Relaxed structures: LiTiS2

Films of LiTiS2 with (10-10) faces were cut to different thicknesses. Each has the bulk's composition, and bare surfaces. The in-plane lattice was held at the bulk's, and all atoms relaxed.

The (10-10) surface of LiTiS2 (P-3m1), 5.9 Å film, relaxed in PBEsol (GPAW):
8
Lattice="3.3878 0 0 0 6.1802 0 0 0 17.8898" pbc="T T F"
S 0 1.395 6.518
Li 1.694 3.004 7.432
Ti 1.694 0.201 7.684
S 0 4.676 8.236
S 1.694 1.505 9.654
Ti 0 5.979 10.206
Li 0 3.176 10.458
S 1.694 4.786 11.372

The (10-10) surface of LiTiS2 (P-3m1), 8.8 Å film, relaxed in PBEsol (GPAW):
12
Lattice="3.3878 0 0 0 6.1802 0 0 0 20.8236" pbc="T T F"
S 0 1.301 6.495
Li 1.694 3.003 7.376
Ti 1.694 0.163 7.736
S 0 4.699 8.342
S 1.694 1.543 9.55
Ti 0 0 10.412
Li 0 3.09 10.412
S 1.694 4.637 11.274
S 0 1.481 12.481
Ti 1.694 6.017 13.088
Li 1.694 3.178 13.448
S 0 4.879 14.328

The (10-10) surface of LiTiS2 (P-3m1), 11.7 Å film, relaxed in PBEsol (GPAW):
16
Lattice="3.3878 0 0 0 6.1802 0 0 0 23.7575" pbc="T T F"
S 0 1.311 6.509
Li 1.694 3.014 7.393
Ti 1.694 0.17 7.748
S 0 4.716 8.363
S 1.694 1.525 9.565
Li 0 3.145 10.402
Ti 0 0 10.531
S 1.694 4.664 11.369
S 0 1.516 12.388
Ti 1.694 0 13.226
Li 1.694 3.035 13.356
S 0 4.655 14.192
S 1.694 1.464 15.394
Ti 0 6.01 16.01
Li 0 3.166 16.364
S 1.694 4.87 17.248

The (10-10) surface of LiTiS2 (P-3m1), 14.7 Å film, relaxed in PBEsol (GPAW):
20
Lattice="3.3878 0 0 0 6.1802 0 0 0 26.6913" pbc="T T F"
S 0 1.345 6.495
Li 1.694 3.032 7.4
Ti 1.694 0.189 7.711
S 0 4.73 8.35
S 1.694 1.551 9.544
Li 0 3.155 10.427
Ti 0 6.18 10.441
S 1.694 4.71 11.39
S 0 1.474 12.373
Ti 1.694 0 13.346
Li 1.694 3.09 13.346
S 0 4.706 14.319
S 1.694 1.47 15.302
Ti 0 0.001 16.25
Li 0 3.025 16.264
S 1.694 4.629 17.148
S 0 1.45 18.342
Ti 1.694 5.992 18.98
Li 1.694 3.148 19.291
S 0 4.835 20.196
